Relaxed structures: Ag2S2O7

In Ag2S2O7, one Ag atom in 8 (5-fold site) was replaced by Cu, Zn or Au. All runs used one cell of 44 atoms, in which the atoms and the lattice relaxed.

Ag2S2O7 (P-1), relaxed in HSE06:
{"group": "P-1", "cell": {"a": 6.99, "b": 7.036, "c": 7.155, "alpha": 67.71, "beta": 80.27, "gamma": 83.33}, "sites": [["Ag", "2i", 0.1765, 0.1253, 0.7512], ["Ag", "2i", 0.3832, 0.2745, 0.2165], ["O", "2i", 0.05, 0.2434, 0.3981], ["O", "2i", 0.1313, 0.4542, 0.8056], ["O", "2i", 0.1708, 0.908, 0.1493], ["O", "2i", 0.2524, 0.616, 0.4557], ["O", "2i", 0.2587, 0.7929, 0.6934], ["O", "2i", 0.4259, 0.6446, 0.1362], ["O", "2i", 0.4703, 0.9005, 0.2746], ["S", "2i", 0.1369, 0.6605, 0.6587], ["S", "2i", 0.3346, 0.7814, 0.2375]]}

Cu substituting for Ag (5-fold site) in Ag2S2O7 (P-1), 1 in 8, relaxed in PBEsol:
44
Lattice="-4.1682 -0.1186 6.6898 6.0636 -6.1497 -0.344 3.9988 6.8853 6.3667" pbc="T T T"
Ag 4.633 -4.931 0.679
O 2.421 -1.329 1.311
S 3.188 -0.358 2.08
O 4.711 -1.006 2.244
O 0.004 0.752 2.915
O 2.841 -0.181 3.467
O 4.153 -4.544 3.696
O 2.165 -3.309 3.979
O 3.297 3.058 4.135
Ag 7.191 -2.134 4.192
S -0.405 0.907 4.292
Ag -0.051 -2.514 4.645
O 6.576 0.004 4.716
S 3.139 -3.967 4.856
O -0.687 -0.338 5.018
S 4.343 2.498 4.971
O 0.356 1.859 5.098
Ag 4.272 -0.87 5.389
O 2.628 -5.103 5.607
O 3.924 -3.052 5.69
O 5.129 3.482 5.741
O 3.968 1.359 5.804
O 1.897 -0.73 6.872
O 2.073 3.703 6.893
O 0.603 -2.777 7.045
O 3.157 5.861 7.064
Ag 1.696 1.515 7.328
O 5.582 -1.636 7.665
O 6.361 0.659 7.655
S 1.473 -1.816 7.751
S 2.8 4.637 7.763
O -0.798 0.778 7.998
Ag 6.044 3.039 7.968
Cu -0.632 2.636 8.205
S 6.269 -0.567 8.438
O 2.51 -2.428 8.556
O 3.851 4.025 8.567
O 1.759 5.041 8.987
O 3.093 1.014 9.318
O 5.849 -0.431 9.809
O 1.172 1.83 10.472
S 2.672 1.14 10.695
O 3.428 2.097 11.511
Ag 1.14 5.664 12.179

Cu substituting for Ag (5-fold site) in Ag2S2O7 (P-1), 1 in 8, relaxed in HSE06:
44
Lattice="-4.2748 -0.0214 6.8363 6.3091 -6.4184 -0.3892 3.9515 7.0184 6.5154" pbc="T T T"
Ag 5.095 -5.171 0.533
O 2.497 -1.299 1.305
S 3.297 -0.396 2.084
O 4.772 -1.106 2.227
O -0.053 0.842 3.026
O 2.946 -0.248 3.46
O 4.35 -4.745 3.767
O 2.355 -3.528 4.004
Ag 7.576 -2.253 4.206
O 3.417 3.04 4.29
S -0.469 0.973 4.389
Ag 0.184 -2.494 4.737
O 6.665 -0.059 4.719
S 3.352 -4.131 4.871
O -0.754 -0.28 5.062
S 4.478 2.496 5.091
O 0.281 1.905 5.193
Ag 4.253 -0.901 5.537
O 2.858 -5.227 5.667
O 4.11 -3.177 5.65
O 5.246 3.483 5.841
O 4.107 1.381 5.938
O 1.86 -0.821 7.032
O 1.956 3.777 7.14
O 3.023 5.917 7.246
O 0.56 -2.824 7.263
Ag 1.813 1.478 7.362
O 5.693 -1.732 7.837
O 6.502 0.538 7.836
S 1.413 -1.857 7.94
S 2.658 4.733 7.978
O -0.711 0.842 8.221
Ag 5.829 2.929 8.186
Cu -0.761 2.757 8.396
S 6.398 -0.686 8.583
O 2.436 -2.441 8.756
O 3.706 4.159 8.788
O 1.62 5.17 9.147
O 3.052 1.129 9.553
O 5.998 -0.558 9.949
O 1.173 1.912 10.771
S 2.658 1.196 10.928
O 3.428 2.105 11.749
Ag 0.947 5.861 12.497

Zn substituting for Ag (5-fold site) in Ag2S2O7 (P-1), 1 in 8, relaxed in PBEsol:
44
Lattice="-4.1006 -0.067 7.0114 5.6239 -5.8537 -0.6156 4.4008 7.4388 7.015" pbc="T T T"
O 2.603 -0.672 1.324
S 3.325 0.185 2.231
O 4.864 -0.482 2.411
O -0.421 1.16 3.16
O 2.91 0.222 3.611
O 3.603 -3.788 4.084
O 3.226 3.218 4.142
Ag 6.568 -1.774 4.588
S -0.595 1.173 4.594
O 1.716 -2.621 4.895
O 6.589 0.408 4.926
S 4.367 2.826 5
O -0.877 -0.111 5.227
O 0.395 1.96 5.346
S 2.777 -3.439 5.447
Ag 4.161 -0.564 5.545
Ag -0.538 -2.606 5.67
O 4.968 3.941 5.705
O 4.065 1.694 5.872
O 2.384 -4.69 6.078
O 3.724 -2.654 6.309
O 1.936 -0.231 7.244
O 2.403 4.14 7.32
Ag 8.414 2.652 7.373
O 3.561 6.269 7.594
O 0.844 -2.371 7.722
Ag 2.252 1.956 7.657
Ag 6.376 4.389 7.862
O 5.563 -1.013 8.02
O 6.408 1.259 7.971
S 1.618 -1.261 8.227
S 3.211 4.991 8.213
O -0.485 1.459 8.657
S 6.318 0.049 8.757
O 4.306 4.306 8.88
O 2.783 -1.698 9.04
Zn -1.142 3.257 9.122
O 2.243 5.306 9.503
O 3.174 1.281 9.76
O 5.968 0.162 10.15
O 1.299 2.263 10.868
S 2.805 1.528 11.133
O 3.609 2.499 11.858
Ag 1.453 6.261 12.952

Zn substituting for Ag (5-fold site) in Ag2S2O7 (P-1), 1 in 8, relaxed in r2SCAN:
44
Lattice="-3.9109 -0.0216 6.5702 5.5931 -6.1676 -0.4836 4.3257 7.6638 6.699" pbc="T T T"
O 2.448 -0.741 1.357
S 3.194 0.136 2.211
O 4.725 -0.551 2.384
O -0.067 1.265 2.872
O 2.813 0.219 3.59
O 3.836 -4.011 3.828
O 3.225 3.278 3.94
S -0.332 1.246 4.286
O 1.944 -2.808 4.542
Ag 6.692 -1.868 4.55
O 6.507 0.401 4.726
S 4.377 2.898 4.781
O -0.67 -0.034 4.866
S 2.961 -3.635 5.133
Ag -0.437 -2.793 5.123
O 0.592 2.034 5.098
Ag 4.234 -0.536 5.435
O 5.034 4.025 5.39
O 4.067 1.828 5.704
O 2.532 -4.862 5.764
O 3.879 -2.849 6.016
O 2.024 -0.407 6.8
Ag 8.366 2.596 7.055
O 2.483 4.261 7.073
Ag 1.993 1.967 7.177
O 0.81 -2.454 7.34
O 3.538 6.427 7.339
Ag 6.373 4.391 7.648
O 5.517 -1.143 7.685
O 6.352 1.127 7.711
S 1.642 -1.377 7.803
S 3.197 5.163 7.97
O -0.435 1.43 8.159
S 6.209 -0.082 8.47
Zn -1.13 3.315 8.526
O 2.778 -1.854 8.622
O 4.264 4.547 8.728
O 3.257 1.242 9.094
O 2.148 5.49 9.185
O 5.776 0.02 9.834
O 1.452 2.3 10.212
S 2.936 1.524 10.464
O 3.785 2.479 11.14
Ag 1.612 6.5 12.349
